Relaxed structures: LaSc5Al4

In LaSc5Al4, one La atom in 4 was replaced by Sr, Y or Ba. All runs used one cell of 40 atoms, in which the atoms and the lattice relaxed.

LaSc5Al4 (P4/mmm), relaxed in r2SCAN:
{"group": "P4/mmm", "cell": {"a": 3.375, "c": 18.839}, "sites": [["Al", "2g", 0, 0, 0.23], ["Al", "2g", 0, 0, 0.4107], ["La", "1a", 0, 0, 0], ["Sc", "1d", 0.5, 0.5, 0.5], ["Sc", "2h", 0.5, 0.5, 0.1401], ["Sc", "2h", 0.5, 0.5, 0.3216]]}

LaSc5Al4 (P4/mmm), relaxed in HSE06:
{"group": "P4/mmm", "cell": {"a": 3.383, "c": 18.807}, "sites": [["Al", "2g", 0, 0, 0.2307], ["Al", "2g", 0, 0, 0.4108], ["La", "1a", 0, 0, 0], ["Sc", "1d", 0.5, 0.5, 0.5], ["Sc", "2h", 0.5, 0.5, 0.1412], ["Sc", "2h", 0.5, 0.5, 0.3219]]}

LaSc5Al4 (P4/mmm), relaxed in HISS:
{"group": "P4/mmm", "cell": {"a": 3.383, "c": 18.828}, "sites": [["Al", "2g", 0, 0, 0.2327], ["Al", "2g", 0, 0, 0.4113], ["La", "1a", 0, 0, 0], ["Sc", "1d", 0.5, 0.5, 0.5], ["Sc", "2h", 0.5, 0.5, 0.143], ["Sc", "2h", 0.5, 0.5, 0.3229]]}

Sr substituting for La in LaSc5Al4 (P4/mmm), 1 in 4, relaxed in r2SCAN:
{"group": "I4/mmm", "cell": {"a": 6.763, "c": 37.94}, "sites": [["Al", "4e", 0, 0, 0.116], ["Al", "4e", 0, 0, 0.2059], ["Al", "4e", 0, 0, 0.2943], ["Al", "4e", 0, 0, 0.3832], ["Al", "8g", 0, 0.5, 0.1164], ["Al", "8g", 0, 0.5, 0.2058], ["La", "2b", 0, 0, 0.5], ["La", "4c", 0, 0.5, 0], ["Sc", "8f", 0.25, 0.25, 0.25], ["Sc", "16m", 0.2483, 0.2483, 0.4281], ["Sc", "16m", 0.2496, 0.2496, 0.1616], ["Sr", "2a", 0, 0, 0]]}

Sr substituting for La in LaSc5Al4 (P4/mmm), 1 in 4, relaxed in PBEsol:
{"group": "I4/mmm", "cell": {"a": 6.702, "c": 37.279}, "sites": [["Al", "4e", 0, 0, 0.1143], ["Al", "4e", 0, 0, 0.2054], ["Al", "4e", 0, 0, 0.2948], ["Al", "4e", 0, 0, 0.3849], ["Al", "8g", 0, 0.5, 0.1147], ["Al", "8g", 0, 0.5, 0.2053], ["La", "2b", 0, 0, 0.5], ["La", "4c", 0, 0.5, 0], ["Sc", "8f", 0.25, 0.25, 0.25], ["Sc", "16m", 0.2482, 0.2482, 0.4303], ["Sc", "16m", 0.2496, 0.2496, 0.1606], ["Sr", "2a", 0, 0, 0]]}

Sr substituting for La in LaSc5Al4 (P4/mmm), 1 in 4, relaxed in HSE06:
{"group": "I4/mmm", "cell": {"a": 6.775, "c": 37.893}, "sites": [["Al", "4e", 0, 0, 0.1164], ["Al", "4e", 0, 0, 0.206], ["Al", "4e", 0, 0, 0.2942], ["Al", "4e", 0, 0, 0.3828], ["Al", "8g", 0, 0.5, 0.1168], ["Al", "8g", 0, 0.5, 0.2058], ["La", "2b", 0, 0, 0.5], ["La", "4c", 0, 0.5, 0], ["Sc", "8f", 0.25, 0.25, 0.25], ["Sc", "16m", 0.2486, 0.2486, 0.4275], ["Sc", "16m", 0.2496, 0.2496, 0.1618], ["Sr", "2a", 0, 0, 0]]}

Y substituting for La in LaSc5Al4 (P4/mmm), 1 in 4, relaxed in r2SCAN:
{"group": "I4/mmm", "cell": {"a": 6.751, "c": 37.513}, "sites": [["Al", "4e", 0, 0, 0.1153], ["Al", "4e", 0, 0, 0.2049], ["Al", "4e", 0, 0, 0.2946], ["Al", "4e", 0, 0, 0.3863], ["Al", "8g", 0, 0.5, 0.1144], ["Al", "8g", 0, 0.5, 0.2051], ["La", "2b", 0, 0, 0.5], ["La", "4c", 0, 0.5, 0], ["Sc", "8f", 0.25, 0.25, 0.25], ["Sc", "16m", 0.2476, 0.2476, 0.0693], ["Sc", "16m", 0.2489, 0.2489, 0.3396], ["Y", "2a", 0, 0, 0]]}

Y substituting for La in LaSc5Al4 (P4/mmm), 1 in 4, relaxed in PBEsol:
{"group": "I4/mmm", "cell": {"a": 6.691, "c": 36.912}, "sites": [["Al", "4e", 0, 0, 0.1136], ["Al", "4e", 0, 0, 0.2045], ["Al", "4e", 0, 0, 0.2951], ["Al", "4e", 0, 0, 0.3876], ["Al", "8g", 0, 0.5, 0.113], ["Al", "8g", 0, 0.5, 0.2047], ["La", "2b", 0, 0, 0.5], ["La", "4c", 0, 0.5, 0], ["Sc", "8f", 0.25, 0.25, 0.25], ["Sc", "16m", 0.2485, 0.2485, 0.0673], ["Sc", "16m", 0.2491, 0.2491, 0.3405], ["Y", "2a", 0, 0, 0]]}

Y substituting for La in LaSc5Al4 (P4/mmm), 1 in 4, relaxed in HSE06:
{"group": "I4/mmm", "cell": {"a": 6.767, "c": 37.437}, "sites": [["Al", "4e", 0, 0, 0.1158], ["Al", "4e", 0, 0, 0.205], ["Al", "4e", 0, 0, 0.2946], ["Al", "4e", 0, 0, 0.386], ["Al", "8g", 0, 0.5, 0.1148], ["Al", "8g", 0, 0.5, 0.2052], ["La", "2b", 0, 0, 0.5], ["La", "4c", 0, 0.5, 0], ["Sc", "8f", 0.25, 0.25, 0.25], ["Sc", "16m", 0.2472, 0.2472, 0.0698], ["Sc", "16m", 0.2488, 0.2488, 0.3395], ["Y", "2a", 0, 0, 0]]}

Ba substituting for La in LaSc5Al4 (P4/mmm), 1 in 4, relaxed in r2SCAN:
{"group": "I4/mmm", "cell": {"a": 6.772, "c": 37.875}, "sites": [["Al", "4e", 0, 0, 0.1156], ["Al", "4e", 0, 0, 0.2061], ["Al", "4e", 0, 0, 0.2944], ["Al", "4e", 0, 0, 0.3829], ["Al", "8g", 0, 0.5, 0.1164], ["Al", "8g", 0, 0.5, 0.2058], ["Ba", "2a", 0, 0, 0], ["La", "2b", 0, 0, 0.5], ["La", "4c", 0, 0.5, 0], ["Sc", "8f", 0.25, 0.25, 0.25], ["Sc", "16m", 0.2475, 0.2475, 0.4281], ["Sc", "16m", 0.249, 0.249, 0.1617]]}

Ba substituting for La in LaSc5Al4 (P4/mmm), 1 in 4, relaxed in PBEsol:
{"group": "I4/mmm", "cell": {"a": 6.708, "c": 37.239}, "sites": [["Al", "4e", 0, 0, 0.114], ["Al", "4e", 0, 0, 0.2055], ["Al", "4e", 0, 0, 0.2949], ["Al", "4e", 0, 0, 0.3847], ["Al", "8g", 0, 0.5, 0.1147], ["Al", "8g", 0, 0.5, 0.2053], ["Ba", "2a", 0, 0, 0], ["La", "2b", 0, 0, 0.5], ["La", "4c", 0, 0.5, 0], ["Sc", "8f", 0.25, 0.25, 0.25], ["Sc", "16m", 0.2477, 0.2477, 0.4303], ["Sc", "16m", 0.2491, 0.2491, 0.1607]]}

Ba substituting for La in LaSc5Al4 (P4/mmm), 1 in 4, relaxed in HSE06:
{"group": "I4/mmm", "cell": {"a": 6.786, "c": 37.787}, "sites": [["Al", "4e", 0, 0, 0.1158], ["Al", "4e", 0, 0, 0.2061], ["Al", "4e", 0, 0, 0.2944], ["Al", "4e", 0, 0, 0.3827], ["Al", "8g", 0, 0.5, 0.1166], ["Al", "8g", 0, 0.5, 0.2058], ["Ba", "2a", 0, 0, 0], ["La", "2b", 0, 0, 0.5], ["La", "4c", 0, 0.5, 0], ["Sc", "8f", 0.25, 0.25, 0.25], ["Sc", "16m", 0.2476, 0.2476, 0.4278], ["Sc", "16m", 0.249, 0.249, 0.1618]]}

Ba substituting for La in LaSc5Al4 (P4/mmm), 1 in 4, relaxed in HISS:
{"group": "I4/mmm", "cell": {"a": 6.776, "c": 37.971}, "sites": [["Al", "4e", 0, 0, 0.117], ["Al", "4e", 0, 0, 0.2064], ["Al", "4e", 0, 0, 0.2941], ["Al", "4e", 0, 0, 0.3814], ["Al", "8g", 0, 0.5, 0.1179], ["Al", "8g", 0, 0.5, 0.2061], ["Ba", "2a", 0, 0, 0], ["La", "2b", 0, 0, 0.5], ["La", "4c", 0, 0.5, 0], ["Sc", "8f", 0.25, 0.25, 0.25], ["Sc", "16m", 0.2473, 0.2473, 0.4265], ["Sc", "16m", 0.2489, 0.2489, 0.1624]]}
